Relaxed structures: Ru2RhNi2Al5

Films of Ru2RhNi2Al5 with (110) faces were cut to different thicknesses. Each has the bulk's composition, and bare surfaces. The in-plane lattice was held at the bulk's, and all atoms relaxed.

Ru2RhNi2Al5 (P4mm), relaxed in PBEsol:
{"group": "P4mm", "cell": {"a": 2.966, "c": 14.353}, "sites": [["Al", "1a", 0, 0, 0.0035], ["Al", "1a", 0, 0, 0.2061], ["Al", "1a", 0, 0, 0.3997], ["Al", "1a", 0, 0, 0.5909], ["Al", "1a", 0, 0, 0.8002], ["Ni", "1b", 0.5, 0.5, 0.3078], ["Ni", "1b", 0.5, 0.5, 0.4935], ["Rh", "1b", 0.5, 0.5, 0.6902], ["Ru", "1b", 0.5, 0.5, 0.1091], ["Ru", "1b", 0.5, 0.5, 0.8991]]}

The (110) surface of Ru2RhNi2Al5 (P4mm), 4.2 Å film, relaxed in r2SCAN:
20
Lattice="14.3733 0 0 0 4.202 0 0 0 15.0977" pbc="T T F"
Al 8.612 2.101 6.421
Ru 1.439 0 6.493
Rh 4.47 0 6.527
Ru 12.821 0 6.477
Al 5.856 2.101 6.477
Al 11.397 2.101 6.534
Ni 7.292 0 6.639
Ni 9.918 0 6.631
Al 2.932 2.101 6.552
Al 14.315 2.101 6.578
Al 2.932 0 8.546
Al 14.315 0 8.52
Ni 7.292 2.101 8.458
Ni 9.918 2.101 8.466
Al 5.856 0 8.62
Al 11.397 0 8.564
Ru 1.439 2.101 8.605
Rh 4.47 2.101 8.571
Ru 12.821 2.101 8.62
Al 8.612 0 8.676

The (110) surface of Ru2RhNi2Al5 (P4mm), 4.2 Å film, relaxed in PBEsol:
20
Lattice="14.3529 0 0 0 4.1951 0 0 0 15.0977" pbc="T T F"
Al 8.606 2.098 6.414
Ru 1.425 0 6.52
Rh 4.445 0 6.542
Ru 12.823 0 6.488
Al 2.924 2.098 6.508
Al 5.837 2.098 6.459
Al 11.394 2.098 6.503
Al 14.291 2.098 6.532
Ni 9.922 0 6.644
Ni 7.275 0 6.65
Ni 7.275 2.098 8.447
Ni 9.922 2.098 8.453
Al 2.924 0 8.59
Al 5.837 0 8.638
Al 11.394 0 8.595
Al 14.291 0 8.566
Ru 1.425 2.098 8.578
Rh 4.445 2.098 8.556
Ru 12.823 2.098 8.609
Al 8.606 0 8.684

The (110) surface of Ru2RhNi2Al5 (P4mm), 6.3 Å film, relaxed in r2SCAN:
30
Lattice="14.3733 0 0 0 4.202 0 0 0 17.1953" pbc="T T F"
Ru 1.439 0 6.494
Ru 12.814 0 6.495
Al 2.89 2.101 6.495
Al 5.87 2.101 6.461
Al 8.619 2.101 6.453
Al 11.401 2.101 6.501
Al 14.329 2.101 6.534
Rh 4.455 0 6.572
Ni 7.287 0 6.657
Ni 9.943 0 6.651
Al 2.866 0 8.598
Al 5.844 0 8.598
Al 8.628 0 8.598
Al 11.453 0 8.598
Al 14.334 0 8.598
Ru 1.461 2.101 8.598
Rh 4.439 2.101 8.598
Ni 7.274 2.101 8.598
Ni 9.953 2.101 8.598
Ru 12.811 2.101 8.598
Ni 7.287 0 10.538
Ni 9.943 0 10.544
Rh 4.455 0 10.623
Ru 1.439 0 10.702
Ru 12.814 0 10.7
Al 2.89 2.101 10.7
Al 5.87 2.101 10.734
Al 8.619 2.101 10.742
Al 11.401 2.101 10.695
Al 14.329 2.101 10.661

The (110) surface of Ru2RhNi2Al5 (P4mm), 6.3 Å film, relaxed in PBEsol:
30
Lattice="14.3529 0 0 0 4.1951 0 0 0 17.1953" pbc="T T F"
Al 5.851 2.098 6.45
Ru 1.436 0 6.522
Ru 12.801 0 6.514
Al 2.893 2.098 6.484
Al 8.607 2.098 6.455
Al 11.388 2.098 6.491
Al 14.309 2.098 6.519
Rh 4.443 0 6.577
Ni 9.934 0 6.649
Ni 7.272 0 6.651
Al 2.883 0 8.598
Al 5.837 0 8.598
Al 8.612 0 8.598
Al 11.422 0 8.598
Al 14.31 0 8.598
Ru 1.459 2.098 8.598
Rh 4.434 2.098 8.598
Ni 7.26 2.098 8.598
Ni 9.941 2.098 8.598
Ru 12.796 2.098 8.598
Ni 7.272 0 10.544
Ni 9.934 0 10.547
Rh 4.443 0 10.618
Ru 1.436 0 10.674
Ru 12.801 0 10.681
Al 2.893 2.098 10.712
Al 5.851 2.098 10.746
Al 8.607 2.098 10.74
Al 11.388 2.098 10.704
Al 14.309 2.098 10.676

The (110) surface of Ru2RhNi2Al5 (P4mm), 8.4 Å film, relaxed in r2SCAN:
40
Lattice="14.3733 0 0 0 4.202 0 0 0 19.293" pbc="T T F"
Ru 1.432 0 6.465
Ru 12.813 0 6.45
Al 2.891 2.101 6.483
Al 5.874 2.101 6.475
Al 8.624 2.101 6.51
Al 11.397 2.101 6.499
Al 14.319 2.101 6.52
Rh 4.463 0 6.571
Ni 9.943 0 6.644
Ni 7.286 0 6.664
Al 2.849 0 8.556
Al 5.847 0 8.591
Al 8.637 0 8.611
Al 11.463 0 8.558
Al 14.327 0 8.562
Ru 1.453 2.101 8.61
Rh 4.431 2.101 8.628
Ru 12.814 2.101 8.612
Ni 7.268 2.101 8.656
Ni 9.975 2.101 8.658
Ni 7.268 0 10.637
Ni 9.975 0 10.635
Ru 1.453 0 10.683
Rh 4.431 0 10.665
Ru 12.814 0 10.681
Al 2.849 2.101 10.737
Al 5.847 2.101 10.702
Al 8.637 2.101 10.682
Al 11.463 2.101 10.735
Al 14.327 2.101 10.731
Ni 7.286 2.101 12.629
Ni 9.943 2.101 12.648
Rh 4.463 2.101 12.722
Al 2.891 0 12.81
Al 5.874 0 12.818
Al 8.624 0 12.783
Al 11.397 0 12.794
Al 14.319 0 12.773
Ru 1.432 2.101 12.828
Ru 12.813 2.101 12.843

The (110) surface of Ru2RhNi2Al5 (P4mm), 8.4 Å film, relaxed in PBEsol:
40
Lattice="14.3529 0 0 0 4.1951 0 0 0 19.293" pbc="T T F"
Al 5.855 2.098 6.45
Ru 1.429 0 6.51
Ru 12.802 0 6.483
Al 2.899 2.098 6.466
Al 8.609 2.098 6.497
Al 11.38 2.098 6.484
Al 14.3 2.098 6.498
Rh 4.449 0 6.585
Ni 9.937 0 6.645
Ni 7.268 0 6.656
Al 2.867 0 8.579
Al 5.844 0 8.596
Al 8.62 0 8.613
Al 11.429 0 8.574
Al 14.303 0 8.588
Ru 1.453 2.098 8.606
Rh 4.431 2.098 8.624
Ni 7.257 2.098 8.646
Ru 12.794 2.098 8.61
Ni 9.956 2.098 8.65
Ni 7.257 0 10.647
Ni 9.956 0 10.642
Ru 1.453 0 10.687
Rh 4.431 0 10.669
Ru 12.794 0 10.683
Al 2.867 2.098 10.714
Al 5.844 2.098 10.697
Al 8.62 2.098 10.68
Al 11.429 2.098 10.719
Al 14.303 2.098 10.705
Ni 7.268 2.098 12.637
Ni 9.937 2.098 12.648
Rh 4.449 2.098 12.708
Al 2.899 0 12.827
Al 5.855 0 12.843
Al 8.609 0 12.796
Al 11.38 0 12.809
Al 14.3 0 12.795
Ru 1.429 2.098 12.782
Ru 12.802 2.098 12.81
